Relaxed structures from a DFT study of interstitial N in ZrO2 (Pca21)

They can include metastable forms and reference structures, such as a clean host or a free molecule. Learned potentials proposed many of the starting structures, and made any amorphous part.

A periodic cell (NO64Zr32, charge -1), relaxed in DD-RSH-CAM:
97
Lattice="10.5722 0 0 5.2861 -10.1442 0 5.2861 0 -10.1948" pbc="T T T"
Zr 16.013 -8.957 -10.192
Zr 18.669 -6.275 -10.183
Zr 10.705 -3.876 -10.163
Zr 16.031 -3.891 -10.184
Zr 13.358 -1.211 -10.173
Zr 10.656 -9 -10.101
N 12.441 -7.995 -10.09
Zr 13.421 -6.24 -10.062
O 14.64 -9.989 -8.938
O 19.901 -10.03 -8.888
O 17.328 -5.252 -8.906
O 12.008 -5.23 -8.86
O 9.38 -4.933 -8.904
O 14.689 -4.903 -8.889
O 6.667 -0.304 -8.877
O 11.999 -0.174 -8.93
O 16.572 -7.952 -8.393
O 8.657 -7.317 -8.419
O 6.003 -2.912 -8.372
O 11.305 -2.852 -8.393
O 8.656 -2.239 -8.429
O 13.938 -2.245 -8.385
O 13.951 -7.2 -8.159
O 11.158 -8.105 -8.064
Zr 13.016 -8.946 -7.689
Zr 18.336 -8.981 -7.644
Zr 10.407 -6.281 -7.599
Zr 15.722 -6.277 -7.596
Zr 7.773 -3.889 -7.633
Zr 13.056 -3.902 -7.604
Zr 5.138 -1.221 -7.623
Zr 10.389 -1.203 -7.649
O 9.126 -10.01 -6.369
O 14.395 -9.998 -6.395
O 9.123 -4.937 -6.367
O 11.765 -0.19 -6.401
O 11.763 -5.256 -6.332
O 6.493 -5.242 -6.336
O 14.423 -4.904 -6.327
O 6.499 -0.2 -6.34
O 7.225 -7.955 -5.889
O 9.851 -2.238 -5.863
O 12.545 -7.974 -5.767
O 9.859 -7.276 -5.816
O 15.183 -7.275 -5.793
O 7.219 -2.869 -5.849
O 12.489 -2.883 -5.842
O 4.576 -2.252 -5.838
Zr 16.014 -8.983 -5.129
Zr 10.775 -8.946 -5.116
Zr 8.106 -6.294 -5.079
Zr 13.42 -6.291 -5.058
Zr 5.467 -3.91 -5.059
Zr 10.739 -3.898 -5.065
Zr 8.095 -1.196 -5.093
Zr 13.404 -1.239 -5.12
O 9.412 -10.026 -3.856
O 12.026 -0.232 -3.873
O 14.689 -10.011 -3.827
O 6.79 -5.251 -3.782
O 12.065 -5.244 -3.796
O 14.733 -4.958 -3.778
O 9.413 -4.945 -3.818
O 6.757 -0.173 -3.809
O 6.039 -7.957 -3.432
O 8.726 -7.355 -3.389
O 11.312 -7.943 -3.281
O 13.976 -7.308 -3.265
O 6.032 -2.854 -3.305
O 11.301 -2.876 -3.289
O 3.382 -2.247 -3.316
O 8.671 -2.241 -3.299
Zr 7.815 -9.039 -2.701
Zr 13.056 -8.961 -2.54
Zr 5.21 -6.337 -2.497
Zr 10.409 -6.281 -2.521
Zr 7.78 -3.898 -2.507
Zr 13.079 -3.904 -2.522
Zr 5.142 -1.21 -2.541
Zr 10.413 -1.207 -2.528
O 9.099 -9.971 -1.309
O 14.372 -10.026 -1.275
O 7.265 -7.636 -1.275
O 11.774 -5.244 -1.259
O 9.156 -4.885 -1.279
O 6.453 -0.162 -1.272
O 1.191 -0.1 -1.292
O 6.434 -5.15 -1.243
O 3.823 -4.926 -1.246
O 1.911 -2.839 -0.762
O 4.545 -2.214 -0.767
O 12.501 -7.951 -0.743
O 4.573 -7.318 -0.747
O 9.88 -7.268 -0.7
O 7.196 -2.841 -0.75
O 9.858 -2.215 -0.731
Zr 2.778 -1.154 -0.008

A periodic cell (NO64Zr32, charge -3), relaxed in DD-RSH-CAM:
97
Lattice="10.5722 0 0 5.2861 -10.1442 0 5.2861 0 -10.1948" pbc="T T T"
Zr 15.99 -8.996 -10.187
Zr 18.631 -6.284 -10.157
Zr 15.979 -3.891 -10.16
Zr 10.649 -3.828 -10.173
Zr 13.405 -1.161 -10.193
Zr 8.064 -1.048 -10.166
Zr 10.969 -8.867 -10.05
Zr 13.379 -6.571 -10.029
N 12.961 -8.583 -9.709
O 19.972 -9.978 -8.947
O 11.977 -5.334 -8.938
O 17.294 -5.26 -8.895
O 14.659 -4.95 -8.905
O 9.348 -4.905 -8.897
O 12.069 -0.17 -8.927
O 9.517 -0.023 -8.933
O 6.627 -0.438 -8.803
O 16.52 -7.959 -8.4
O 11.322 -2.913 -8.383
O 8.675 -2.276 -8.415
O 13.946 -2.259 -8.403
O 8.593 -7.25 -8.347
O 5.955 -2.962 -8.339
O 11.125 -8.022 -8.074
O 13.918 -7.12 -8.02
Zr 18.365 -8.969 -7.67
Zr 13.019 -8.947 -7.663
Zr 13.067 -3.967 -7.671
Zr 15.722 -6.256 -7.578
Zr 10.373 -6.232 -7.594
Zr 7.746 -3.871 -7.639
Zr 10.445 -1.268 -7.608
Zr 5.103 -1.214 -7.627
O 9.107 -9.999 -6.395
O 14.419 -10.017 -6.411
O 11.774 -5.232 -6.357
O 9.115 -4.903 -6.355
O 11.79 -0.193 -6.396
O 6.485 -5.229 -6.315
O 14.429 -4.871 -6.319
O 6.468 -0.149 -6.32
O 7.219 -7.93 -5.925
O 12.498 -2.858 -5.882
O 7.213 -2.833 -5.866
O 15.185 -7.259 -5.771
O 9.851 -7.246 -5.797
O 4.57 -2.22 -5.805
O 9.854 -2.235 -5.83
O 12.529 -7.927 -5.69
Zr 16.024 -8.983 -5.16
Zr 10.762 -8.91 -5.085
Zr 8.087 -6.269 -5.083
Zr 10.768 -3.885 -5.064
Zr 8.082 -1.179 -5.092
Zr 13.395 -1.207 -5.1
Zr 13.451 -6.264 -5.025
Zr 5.459 -3.888 -5.022
O 9.408 -10.003 -3.873
O 14.688 -9.994 -3.866
O 6.826 -5.215 -3.785
O 12.077 -5.212 -3.787
O 9.434 -4.92 -3.819
O 14.742 -4.932 -3.764
O 12.039 -0.162 -3.841
O 6.757 -0.143 -3.802
O 6.002 -7.934 -3.517
O 8.709 -7.331 -3.386
O 6.032 -2.801 -3.331
O 11.304 -2.84 -3.308
O 3.368 -2.234 -3.321
O 8.659 -2.216 -3.308
O 11.291 -7.92 -3.249
O 13.977 -7.291 -3.204
Zr 7.708 -8.896 -2.585
Zr 5.113 -1.167 -2.563
Zr 13.046 -8.946 -2.528
Zr 10.382 -6.242 -2.52
Zr 7.763 -3.871 -2.457
Zr 13.067 -3.86 -2.474
Zr 10.39 -1.177 -2.544
Zr 5.236 -6.376 -2.398
O 9.124 -9.969 -1.353
O 6.882 -7.384 -1.398
O 6.275 -4.945 -1.35
O 14.345 -10.045 -1.348
O 9.066 -4.958 -1.269
O 6.439 -0.156 -1.269
O 1.173 -0.097 -1.295
O 11.707 -5.213 -1.247
O 3.738 -4.944 -1.22
O 4.505 -2.211 -0.805
O 9.84 -2.244 -0.779
O 12.474 -7.95 -0.723
O 9.849 -7.309 -0.747
O 1.89 -2.801 -0.732
O 7.186 -2.785 -0.72
O 4.541 -7.287 -0.598

A periodic cell (NO64Zr32, charge -2, net moment 1 μB), relaxed in DD-RSH-CAM:
97
Lattice="10.5722 0 0 5.2861 -10.1442 0 5.2861 0 -10.1948" pbc="T T T"
Zr 15.991 -8.974 -10.192
Zr 18.632 -6.275 -10.154
Zr 15.99 -3.887 -10.162
Zr 10.672 -3.84 -10.165
Zr 13.388 -1.167 -10.185
Zr 8.067 -1.084 -10.186
Zr 10.865 -8.907 -10.076
Zr 13.379 -6.449 -10.062
N 12.945 -8.501 -9.904
O 14.725 -10.079 -8.923
O 19.964 -9.982 -8.937
O 11.986 -5.307 -8.902
O 17.296 -5.245 -8.89
O 9.353 -4.901 -8.89
O 14.657 -4.939 -8.898
O 12.036 -0.167 -8.924
O 6.654 -0.351 -8.808
O 16.536 -7.945 -8.407
O 8.604 -7.26 -8.357
O 5.968 -2.925 -8.355
O 11.308 -2.889 -8.379
O 8.661 -2.25 -8.417
O 13.939 -2.242 -8.396
O 11.145 -8.018 -8.13
O 13.932 -7.173 -8.109
Zr 18.344 -8.963 -7.66
Zr 12.998 -8.936 -7.644
Zr 15.718 -6.258 -7.584
Zr 10.372 -6.232 -7.591
Zr 7.749 -3.867 -7.63
Zr 13.057 -3.933 -7.643
Zr 5.107 -1.21 -7.62
Zr 10.412 -1.236 -7.625
O 9.099 -10 -6.39
O 14.387 -10.002 -6.403
O 11.764 -0.184 -6.391
O 6.475 -5.226 -6.313
O 11.759 -5.23 -6.342
O 9.104 -4.91 -6.348
O 14.41 -4.889 -6.318
O 6.458 -0.144 -6.324
O 7.211 -7.93 -5.916
O 12.495 -2.859 -5.866
O 7.206 -2.837 -5.857
O 12.527 -7.936 -5.756
O 9.848 -7.259 -5.809
O 15.166 -7.271 -5.796
O 4.568 -2.228 -5.815
O 9.847 -2.228 -5.84
Zr 16.017 -8.975 -5.142
Zr 10.748 -8.919 -5.077
Zr 8.085 -6.279 -5.072
Zr 10.756 -3.878 -5.06
Zr 8.08 -1.182 -5.086
Zr 13.393 -1.208 -5.096
Zr 13.438 -6.271 -5.024
Zr 5.453 -3.894 -5.024
O 9.408 -10.009 -3.864
O 14.686 -10 -3.851
O 6.815 -5.231 -3.769
O 12.077 -5.215 -3.784
O 9.427 -4.922 -3.81
O 14.743 -4.95 -3.763
O 6.755 -0.152 -3.799
O 12.041 -0.17 -3.833
O 6.011 -7.928 -3.497
O 8.716 -7.342 -3.377
O 11.311 -7.917 -3.275
O 6.036 -2.83 -3.313
O 11.307 -2.845 -3.3
O 3.38 -2.243 -3.32
O 8.661 -2.224 -3.305
O 13.979 -7.301 -3.219
Zr 7.736 -8.933 -2.582
Zr 5.127 -1.18 -2.555
Zr 13.054 -8.955 -2.521
Zr 10.399 -6.25 -2.521
Zr 7.769 -3.88 -2.467
Zr 13.076 -3.872 -2.483
Zr 10.394 -1.187 -2.538
Zr 5.231 -6.368 -2.414
O 9.141 -10.001 -1.357
O 6.916 -7.468 -1.356
O 14.375 -10.023 -1.312
O 6.35 -5.033 -1.285
O 9.083 -4.953 -1.258
O 6.453 -0.154 -1.266
O 1.176 -0.127 -1.282
O 11.729 -5.212 -1.246
O 3.772 -4.94 -1.222
O 9.87 -7.286 -0.753
O 4.519 -2.213 -0.783
O 9.836 -2.239 -0.768
O 12.477 -7.94 -0.733
O 1.897 -2.811 -0.734
O 7.186 -2.797 -0.727
O 4.536 -7.295 -0.62

A periodic cell (NO64Zr32, charge +2, atomic moments summing to 0.8 μB), relaxed in r2SCAN:
97
Lattice="10.5722 0 0 5.2861 -10.1442 0 5.2861 0 -10.1948" pbc="T T T"
Zr 16.102 -9.123 -10.192
O 12.71 -8.018 -10.155
Zr 10.675 -3.867 -10.186
Zr 10.626 -9.021 -10.148
Zr 13.345 -5.906 -9.982
O 14.594 -9.918 -8.956
O 19.877 -9.978 -8.929
O 17.271 -5.255 -8.929
O 9.319 -4.885 -8.918
O 14.637 -4.772 -8.89
O 6.664 -0.209 -8.945
O 11.966 -0.199 -8.946
O 11.922 -5.168 -8.822
O 16.518 -7.953 -8.417
O 8.598 -7.267 -8.389
O 5.992 -2.883 -8.387
O 11.249 -2.842 -8.356
O 8.613 -2.175 -8.412
O 11.182 -7.993 -8.267
O 13.891 -2.149 -8.317
O 13.879 -7.068 -8.161
Zr 13.023 -8.9 -7.688
Zr 7.752 -3.87 -7.651
Zr 5.14 -1.187 -7.655
Zr 10.355 -1.173 -7.651
Zr 18.313 -8.955 -7.648
Zr 15.711 -6.254 -7.605
Zr 10.367 -6.246 -7.613
Zr 13.023 -3.807 -7.552
O 9.152 -9.942 -6.411
O 14.41 -9.921 -6.389
O 6.503 -5.246 -6.353
O 9.122 -4.873 -6.364
O 6.515 -0.173 -6.394
O 11.774 -0.183 -6.414
O 11.764 -5.247 -6.332
O 14.436 -4.849 -6.343
O 7.21 -7.98 -5.823
O 12.514 -7.957 -5.803
O 9.847 -7.244 -5.831
O 15.188 -7.228 -5.763
O 7.203 -2.867 -5.822
O 12.468 -2.888 -5.778
O 4.578 -2.198 -5.835
O 9.838 -2.173 -5.836
Zr 10.75 -8.938 -5.151
Zr 13.394 -1.2 -5.18
Zr 15.982 -8.977 -5.122
Zr 8.071 -6.262 -5.109
Zr 13.386 -6.252 -5.118
Zr 5.445 -3.896 -5.088
Zr 10.691 -3.871 -5.094
Zr 8.074 -1.17 -5.114
O 9.358 -10.011 -3.921
O 11.947 -0.287 -3.908
O 14.628 -9.96 -3.821
O 6.71 -5.284 -3.792
O 11.975 -5.279 -3.821
O 9.332 -4.887 -3.824
O 14.63 -4.893 -3.811
O 6.691 -0.191 -3.837
O 8.719 -7.316 -3.387
O 6.055 -7.979 -3.255
O 11.271 -7.969 -3.269
O 13.933 -7.276 -3.261
O 3.353 -2.202 -3.307
O 8.632 -2.196 -3.255
O 6.005 -2.925 -3.237
O 11.248 -2.918 -3.235
Zr 7.825 -9.081 -2.828
Zr 10.439 -6.219 -2.653
Zr 13.042 -8.972 -2.577
Zr 5.121 -6.277 -2.565
Zr 13.058 -3.89 -2.577
Zr 5.129 -1.217 -2.598
Zr 10.405 -1.182 -2.558
Zr 7.768 -3.903 -2.547
O 9.19 -10.009 -1.365
O 14.413 -9.961 -1.267
O 11.779 -5.307 -1.271
O 3.852 -4.899 -1.269
O 9.207 -4.923 -1.265
O 6.552 -0.281 -1.288
O 1.251 -0.015 -1.325
O 6.513 -5.324 -1.208
N 8.188 -7.887 -1.036
O 1.936 -2.856 -0.764
O 12.385 -7.939 -0.749
O 9.471 -7.465 -0.697
O 4.619 -7.293 -0.717
O 7.265 -2.992 -0.657
O 4.585 -2.181 -0.733
O 9.888 -2.158 -0.703
Zr 13.369 -6.259 -0.003
Zr 10.787 -3.867 -0.026
Zr 2.79 -1.154 -0.036
Zr 8.096 -1.244 -0.009

A periodic cell (NO64Zr32, atomic moments summing to 0.7 μB), relaxed in r2SCAN:
97
Lattice="10.5722 0 0 5.2861 -10.1442 0 5.2861 0 -10.1948" pbc="T T T"
Zr 13.326 -6.306 -10.183
Zr 18.658 -6.28 -10.182
Zr 10.727 -3.914 -10.186
Zr 8.095 -1.211 -10.193
O 19.943 -9.921 -8.968
O 6.708 -0.086 -8.962
O 14.675 -9.999 -8.917
O 11.103 -7.639 -8.882
O 17.252 -5.273 -8.912
O 12.006 -5.213 -8.891
O 14.631 -4.907 -8.906
O 9.293 -4.837 -8.927
O 12.01 -0.203 -8.928
O 16.535 -7.984 -8.356
O 5.992 -2.857 -8.391
O 11.276 -2.898 -8.359
O 13.926 -2.175 -8.372
O 13.846 -7.294 -8.335
O 8.584 -7.215 -8.279
O 8.614 -2.161 -8.324
Zr 18.332 -8.961 -7.663
Zr 7.725 -3.881 -7.66
Zr 5.138 -1.145 -7.682
Zr 13.18 -9.066 -7.585
N 11.259 -8.034 -7.618
Zr 15.682 -6.271 -7.648
Zr 13.073 -3.887 -7.64
Zr 10.449 -1.217 -7.641
Zr 10.324 -6.136 -7.531
O 9.189 -9.933 -6.399
O 6.485 -5.274 -6.368
O 14.434 -4.899 -6.361
O 6.569 -0.28 -6.371
O 11.828 -0.202 -6.386
O 14.498 -10.015 -6.345
O 11.805 -5.265 -6.329
O 9.119 -4.849 -6.343
O 4.585 -2.193 -5.854
O 7.238 -7.983 -5.796
O 15.165 -7.283 -5.827
O 7.22 -2.928 -5.795
O 12.51 -2.888 -5.811
O 9.885 -2.208 -5.786
O 12.636 -8.088 -5.605
O 9.866 -7.166 -5.611
Zr 16.037 -8.986 -5.098
Zr 10.768 -8.947 -5.126
Zr 8.06 -6.267 -5.061
Zr 13.384 -6.278 -5.078
Zr 5.433 -3.894 -5.099
Zr 10.743 -3.9 -5.058
Zr 8.087 -1.228 -5.088
Zr 13.404 -1.189 -5.122
O 11.993 -0.225 -3.855
O 9.363 -9.962 -3.848
O 14.628 -9.982 -3.832
O 6.685 -5.276 -3.801
O 11.995 -5.29 -3.794
O 9.335 -4.88 -3.791
O 14.631 -4.905 -3.817
O 6.693 -0.218 -3.822
O 5.973 -8.004 -3.271
O 13.911 -7.261 -3.256
O 5.982 -2.902 -3.263
O 3.349 -2.209 -3.284
O 8.623 -2.225 -3.263
O 11.24 -7.999 -3.211
O 8.59 -7.247 -3.212
O 11.284 -2.928 -3.248
Zr 7.783 -8.994 -2.589
Zr 13.029 -8.966 -2.584
Zr 5.118 -1.194 -2.561
Zr 10.394 -1.233 -2.601
Zr 5.107 -6.291 -2.549
Zr 10.385 -6.278 -2.541
Zr 7.75 -3.923 -2.536
Zr 13.063 -3.913 -2.534
O 9.145 -9.978 -1.276
O 14.416 -10.015 -1.328
O 11.779 -5.289 -1.258
O 3.86 -4.922 -1.265
O 1.243 -0.284 -1.336
O 6.504 -0.215 -1.278
O 6.483 -5.296 -1.246
O 9.118 -4.916 -1.246
O 7.205 -7.998 -0.806
O 4.508 -7.338 -0.81
O 12.502 -7.987 -0.698
O 9.844 -7.274 -0.682
O 1.947 -2.924 -0.696
O 7.21 -2.903 -0.717
O 4.57 -2.21 -0.716
O 9.864 -2.208 -0.733
Zr 5.419 -9.069 -0.208
Zr 10.736 -8.98 -0.017
Zr 10.717 -3.917 -0.005
Zr 8.081 -1.21 -0.015
